Relaxed structures: MgY2Ag

In MgY2Ag, every Mg atom was replaced by Li, Cd or In. Each began in the structure of MgY2Ag, and the atoms and the lattice relaxed within its symmetry.

MgY2Ag (P4/mmm), relaxed in LDA (GPAW):
{"group": "P4/mmm", "cell": {"a": 3.631, "c": 7.14}, "sites": [["Ag", "1d", 0.5, 0.5, 0.5], ["Mg", "1c", 0.5, 0.5, 0], ["Y", "2g", 0, 0, 0.2629]]}

MgY2Ag (P4/mmm), relaxed in vdW-DF3-opt1 (Quantum ESPRESSO):
{"group": "P4/mmm", "cell": {"a": 3.684, "c": 7.214}, "sites": [["Ag", "1d", 0.5, 0.5, 0.5], ["Mg", "1c", 0.5, 0.5, 0], ["Y", "2g", 0, 0, 0.2613]]}

MgY2Ag (P4/mmm), relaxed in r2SCAN+SOC (our DFT code):
{"group": "P4/mmm", "cell": {"a": 3.72, "c": 7.403}, "sites": [["Ag", "1d", 0.5, 0.5, 0.5], ["Mg", "1c", 0.5, 0.5, 0], ["Y", "2g", 0, 0, 0.265]]}

MgY2Ag (P4/mmm), relaxed in HSE06 (our DFT code):
{"group": "P4/mmm", "cell": {"a": 3.739, "c": 7.393}, "sites": [["Ag", "1d", 0.5, 0.5, 0.5], ["Mg", "1c", 0.5, 0.5, 0], ["Y", "2g", 0, 0, 0.261]]}

LiY2Ag (P4/mmm), relaxed in PBEsol (our DFT code):
{"group": "P4/mmm", "cell": {"a": 3.641, "c": 7.196}, "sites": [["Ag", "1d", 0.5, 0.5, 0.5], ["Li", "1c", 0.5, 0.5, 0], ["Y", "2g", 0, 0, 0.2607]]}

LiY2Ag (P4/mmm), relaxed in LDA (GPAW):
{"group": "P4/mmm", "cell": {"a": 3.594, "c": 7.073}, "sites": [["Ag", "1d", 0.5, 0.5, 0.5], ["Li", "1c", 0.5, 0.5, 0], ["Y", "2g", 0, 0, 0.2602]]}

LiY2Ag (P4/mmm), relaxed in r2SCAN+SOC (our DFT code):
{"group": "P4/mmm", "cell": {"a": 3.684, "c": 7.315}, "sites": [["Ag", "1d", 0.5, 0.5, 0.5], ["Li", "1c", 0.5, 0.5, 0], ["Y", "2g", 0, 0, 0.2616]]}

LiY2Ag (P4/mmm), relaxed in HSE06 (our DFT code):
{"group": "P4/mmm", "cell": {"a": 3.674, "c": 7.376}, "sites": [["Ag", "1d", 0.5, 0.5, 0.5], ["Li", "1c", 0.5, 0.5, 0], ["Y", "2g", 0, 0, 0.2567]]}

CdY2Ag (P4/mmm), relaxed in PBEsol (our DFT code):
{"group": "P4/mmm", "cell": {"a": 3.63, "c": 7.293}, "sites": [["Ag", "1d", 0.5, 0.5, 0.5], ["Cd", "1c", 0.5, 0.5, 0], ["Y", "2g", 0, 0, 0.2602]]}

CdY2Ag (P4/mmm), relaxed in LDA (GPAW):
{"group": "P4/mmm", "cell": {"a": 3.569, "c": 7.232}, "sites": [["Ag", "1d", 0.5, 0.5, 0.5], ["Cd", "1c", 0.5, 0.5, 0], ["Y", "2g", 0, 0, 0.2598]]}

CdY2Ag (P4/mmm), relaxed in r2SCAN+SOC (our DFT code):
{"group": "P4/mmm", "cell": {"a": 3.662, "c": 7.439}, "sites": [["Ag", "1d", 0.5, 0.5, 0.5], ["Cd", "1c", 0.5, 0.5, 0], ["Y", "2g", 0, 0, 0.2613]]}

CdY2Ag (P4/mmm), relaxed in HSE06 (our DFT code):
{"group": "P4/mmm", "cell": {"a": 3.725, "c": 7.289}, "sites": [["Ag", "1d", 0.5, 0.5, 0.5], ["Cd", "1c", 0.5, 0.5, 0], ["Y", "2g", 0, 0, 0.2569]]}

InY2Ag (P4/mmm), relaxed in PBEsol (our DFT code):
{"group": "P4/mmm", "cell": {"a": 3.574, "c": 7.604}, "sites": [["Ag", "1d", 0.5, 0.5, 0.5], ["In", "1c", 0.5, 0.5, 0], ["Y", "2g", 0, 0, 0.2623]]}

InY2Ag (P4/mmm), relaxed in LDA (GPAW):
{"group": "P4/mmm", "cell": {"a": 3.523, "c": 7.518}, "sites": [["Ag", "1d", 0.5, 0.5, 0.5], ["In", "1c", 0.5, 0.5, 0], ["Y", "2g", 0, 0, 0.2628]]}

InY2Ag (P4/mmm), relaxed in vdW-DF3-opt1 (Quantum ESPRESSO):
{"group": "P4/mmm", "cell": {"a": 3.577, "c": 7.605}, "sites": [["Ag", "1d", 0.5, 0.5, 0.5], ["In", "1c", 0.5, 0.5, 0], ["Y", "2g", 0, 0, 0.2621]]}

InY2Ag (P4/mmm), relaxed in r2SCAN+SOC (our DFT code):
{"group": "P4/mmm", "cell": {"a": 3.636, "c": 7.631}, "sites": [["Ag", "1d", 0.5, 0.5, 0.5], ["In", "1c", 0.5, 0.5, 0], ["Y", "2g", 0, 0, 0.2626]]}

InY2Ag (P4/mmm), relaxed in HSE06 (our DFT code):
{"group": "P4/mmm", "cell": {"a": 3.661, "c": 7.594}, "sites": [["Ag", "1d", 0.5, 0.5, 0.5], ["In", "1c", 0.5, 0.5, 0], ["Y", "2g", 0, 0, 0.262]]}

CdY2Ag (P4/mmm), held on the lattice of MgY2Ag, relaxed in r2SCAN (our DFT code):
{"group": "P4/mmm", "cell": {"a": 3.718, "c": 7.415}, "sites": [["Ag", "1d", 0.5, 0.5, 0.5], ["Cd", "1c", 0.5, 0.5, 0], ["Y", "2g", 0, 0, 0.261]]}

CdY2Ag (P4/mmm), held on the lattice of MgY2Ag, relaxed in PBEsol (our DFT code):
{"group": "P4/mmm", "cell": {"a": 3.683, "c": 7.228}, "sites": [["Ag", "1d", 0.5, 0.5, 0.5], ["Cd", "1c", 0.5, 0.5, 0], ["Y", "2g", 0, 0, 0.2595]]}

CdY2Ag (P4/mmm), held on the lattice of MgY2Ag, relaxed in LDA (GPAW):
{"group": "P4/mmm", "cell": {"a": 3.631, "c": 7.14}, "sites": [["Ag", "1d", 0.5, 0.5, 0.5], ["Cd", "1c", 0.5, 0.5, 0], ["Y", "2g", 0, 0, 0.2592]]}

CdY2Ag (P4/mmm), held on the lattice of MgY2Ag, relaxed in r2SCAN+SOC (our DFT code):
{"group": "P4/mmm", "cell": {"a": 3.72, "c": 7.403}, "sites": [["Ag", "1d", 0.5, 0.5, 0.5], ["Cd", "1c", 0.5, 0.5, 0], ["Y", "2g", 0, 0, 0.2608]]}

CdY2Ag (P4/mmm), held on the lattice of MgY2Ag, relaxed in HSE06 (our DFT code):
{"group": "P4/mmm", "cell": {"a": 3.739, "c": 7.393}, "sites": [["Ag", "1d", 0.5, 0.5, 0.5], ["Cd", "1c", 0.5, 0.5, 0], ["Y", "2g", 0, 0, 0.2573]]}
